Ba4SbTe2F (I4/mmm)

This crystal was derived from Ba4SbTe2Cl (I4/mmm) by replacing Cl by F.

How was it computed?
We optimised the atoms and lattice with plane-wave r2SCAN in VASP, keeping the symmetry. For comparison we relaxed it with the hybrid HSE06 (VASP) and PBEsol (GPAW).

Computing times, on virtual CPUs of a shared Intel Xeon server
Method | k-points | One run
r2SCAN (VASP) | 5×5×5 | not given
PBEsol (GPAW) | 5×5×5 | 4.6 min on 2 CPUs
HSE06 (VASP) | 3×3×3 | not given
One run is the wall time to compute the 8-atom cell from scratch, at fixed geometry with those k-points, plus any analysis of its bands, orbitals and charges, which differs between methods. Semilocal runs correct the energies, forces and stresses of HSE06 (VASP) for a coarse k-mesh, and a single run's time leaves them out.

A machine-learned potential finds that this structure, once disturbed, distorts and gains at least 74 meV per atom. Spin-orbit coupling is left out of the properties listed below, though the crystal holds Sb and Te. The HSE06 k-mesh is coarse, which can put its gap about 0.05 eV off.

Where are the atoms?
The crystal is tetragonal (I4/mmm). Its primitive cell in JSON:
{"lattice_angstrom": [[-3.4612, 3.4612, 6.8278], [3.4612, -3.4612, 6.8278], [3.4612, 3.4612, -6.8278]], "species": ["F", "Sb", "Te", "Te", "Ba", "Ba", "Ba", "Ba"], "fractional": [[0.5, 0.5, 0.0], [0.0, 0.0, 0.0], [0.75, 0.25, 0.5], [0.25, 0.75, 0.5], [0.5, 0.0, 0.5], [0.0, 0.5, 0.5], [0.2566, 0.2566, 0.0], [0.7434, 0.7434, 0.0]]}

What is known of its stability?
At 0 K, PBEsol finds it unstable, with imaginary vibration at the zone centre (down to 110i cm⁻¹).

What does the calculation predict?
Property | Method and value
Band gap (eV) | r2SCAN gives 0.75, HSE06 gives 1.09, PBEsol gives 0.29
Formation energy (eV/atom) | r2SCAN gives −2.075, HSE06 gives −2.004, PBEsol gives −1.766
Volume per atom (Å³) | r2SCAN gives 40.90, HSE06 gives 40.73, PBEsol gives 39.17
Bulk modulus (GPa) | r2SCAN gives 27, PBEsol gives 28

In r2SCAN the gap is indirect; the valence edge is mainly Sb p; the conduction edge is mainly Ba d.